In4Ga4Se7Te (Pm)

The starting structure is that of InSe (P6_3/mmc), with 1/8 of the Se replaced by Te and 1/2 of the In replaced by Ga in one ordered arrangement.

Method
We optimised the atoms and lattice with plane-wave r2SCAN+D3(BJ) in our DFT code, keeping the symmetry. For comparison we relaxed it with rVV10 (our DFT code) and the machine-learned potential SevenNet-0+D3(BJ).

Computing times, on virtual CPUs of a shared AMD EPYC server
Method | k-points | One run
r2SCAN+D3(BJ) (our DFT code) | 4×6×2 | 78 s on 2 CPUs
r2SCAN+D3(BJ) (VASP) | 4×6×2 | not given
rVV10 (our DFT code) | 4×6×2 | 71 s on 2 CPUs
r2SCAN+rVV10 (our DFT code) | 4×6×2 | 84 s on 2 CPUs
MS-PBEl (VASP) | 4×6×2 | not given
r2SCANh (our DFT code) | 2×3×1 | 75 s on 2 CPUs
HSE06+D3(BJ) (VASP) | 2×3×1 | not given
SevenNet-0+D3(BJ) | n/a | under 1 s on 1 CPU
One run is the wall time to compute the 16-atom cell from scratch, at fixed geometry with those k-points, plus any analysis of its bands, orbitals and charges, which differs between methods. Semilocal runs correct the energies, forces and stresses of HSE06+D3(BJ) (VASP) for a coarse k-mesh, and a single run's time leaves them out.

Properties
Property | Method and value
Formation energy (eV/atom) | r2SCAN+D3(BJ) gives −0.616, rVV10 gives −0.469, SevenNet-0+D3(BJ) gives −0.494
Bulk modulus (GPa) | rVV10 gives 28, SevenNet-0+D3(BJ) gives 31
Shear modulus (GPa) | rVV10 gives 14, SevenNet-0+D3(BJ) gives 13

Stability
At 0 K, rVV10 finds no imaginary vibration at the zone centre.

Structure
Monoclinic, Pm (No. 6), with a = 6.799 Å, b = 3.926 Å, c = 16.688 Å, β = 90.4°
Ga 1b (0.331, 1/2, 0.1635), 1a (0.849, 0, 0.3209), 1b (0.657, 1/2, 0.6678), 1a (0.840, 0, 0.1738)
Se 1b (0.342, 1/2, 0.5938), 1a (0.163, 0, 0.1002), 1a (0.158, 0, 0.3962), 1b (0.340, 1/2, 0.9133), 1a (0.815, 0, 0.6025), 1b (0.672, 1/2, 0.1077), 1a (0.825, 0, 0.9068)
In 1b (0.326, 1/2, 0.3184), 1a (0.167, 0, 0.8372), 1a (0.168, 0, 0.6716), 1b (0.661, 1/2, 0.8256)
Te 1b (0.685, 1/2, 0.4006)